Relaxed structures: MgCuAl2

The outermost plane of Al on both faces of a (001) film of MgCuAl2 was replaced by Si, Zn or Tl. The film has 8 atoms in its cell. They relaxed, at the in-plane lattice that an earlier step gave it.

A (001) film of MgCuAl2, about 7 Å thick, relaxed in PBEsol (GPAW):
8
Lattice="5.0189 -0.0025 0 -1.5596 3.6388 0 0 0 19.3008" pbc="T T F"
Al 2.896 1.241 6.598
Mg 0.472 0.202 7.802
Cu 1.502 2.797 7.806
Al 3.012 1.291 9.317
Al 0.447 2.345 9.984
Cu 1.957 0.839 11.495
Mg 2.987 3.434 11.499
Al 0.564 2.395 12.703

A (001) film of MgCuAl2, about 7 Å thick, relaxed in PBE (SIESTA):
8
Lattice="5.0189 -0.0025 0 -1.5596 3.6388 0 0 0 19.3008" pbc="T T F"
Al 3.084 1.322 6.52
Mg 0.564 0.242 7.744
Cu 1.56 2.822 7.78
Al 3.017 1.293 9.309
Al 0.442 2.343 9.992
Cu 1.899 0.814 11.521
Mg 2.895 3.394 11.557
Al 0.375 2.314 12.781

A (001) film of MgCuAl2, about 7 Å thick, with Si for the outermost Al, relaxed in PBEsol (GPAW):
8
Lattice="5.0189 -0.0025 0 -1.5596 3.6388 0 0 0 19.0939" pbc="T T F"
Mg 1.449 0.621 7.176
Si 4 1.714 7.294
Cu 2.365 3.167 8.071
Al 0.451 2.347 9.425
Al 3.008 1.289 9.668
Cu 1.095 0.469 11.023
Si -0.541 1.922 11.8
Mg 2.01 3.015 11.918

A (001) film of MgCuAl2, about 7 Å thick, with Si for the outermost Al, relaxed in PBE (SIESTA):
8
Lattice="5.0189 -0.0025 0 -1.5596 3.6388 0 0 0 19.0939" pbc="T T F"
Mg 1.496 0.641 7.147
Si 4.036 1.73 7.248
Cu 2.405 3.185 8.09
Al 0.444 2.344 9.406
Al 3.015 1.292 9.688
Cu 1.054 0.452 11.004
Si -0.577 1.906 11.846
Mg 1.964 2.995 11.947

A (001) film of MgCuAl2, about 7 Å thick, with Zn for the outermost Al, relaxed in PBEsol (GPAW):
8
Lattice="5.0189 -0.0025 0 -1.5596 3.6388 0 0 0 19.0939" pbc="T T F"
Zn 3.324 1.425 6.657
Mg 0.759 0.325 7.531
Cu 1.766 2.91 7.777
Al 3.007 1.289 9.305
Al 0.453 2.348 9.788
Cu 1.694 0.726 11.316
Mg 2.7 3.311 11.563
Zn 0.136 2.212 12.437

A (001) film of MgCuAl2, about 7 Å thick, with Zn for the outermost Al, relaxed in PBE (SIESTA):
8
Lattice="5.0189 -0.0025 0 -1.5596 3.6388 0 0 0 19.0939" pbc="T T F"
Zn 3.299 1.414 6.553
Mg 0.73 0.313 7.511
Cu 1.72 2.891 7.72
Al 3.016 1.293 9.278
Al 0.443 2.343 9.816
Cu 1.739 0.745 11.374
Mg 2.729 3.323 11.583
Zn 0.16 2.222 12.541

A (001) film of MgCuAl2, about 7 Å thick, with Tl for the outermost Al, relaxed in PBEsol (GPAW):
8
Lattice="5.0189 -0.0025 0 -1.5596 3.6388 0 0 0 19.0939" pbc="T T F"
Tl 3.216 1.378 5.831
Mg 0.602 0.258 7.737
Cu 1.6 2.839 7.788
Al 3.002 1.287 9.107
Al 0.458 2.35 9.987
Cu 1.86 0.797 11.306
Mg 2.858 3.378 11.357
Tl 0.244 2.258 13.262

A (001) film of MgCuAl2, about 7 Å thick, with Tl for the outermost Al, relaxed in PBE (SIESTA):
8
Lattice="5.0189 -0.0025 0 -1.5596 3.6388 0 0 0 19.0939" pbc="T T F"
Tl 3.135 1.344 5.635
Mg 0.574 0.246 7.71
Cu 1.564 2.824 7.743
Al 3.012 1.291 9.092
Al 0.448 2.345 10.002
Cu 1.895 0.812 11.351
Mg 2.885 3.39 11.384
Tl 0.324 2.292 13.459
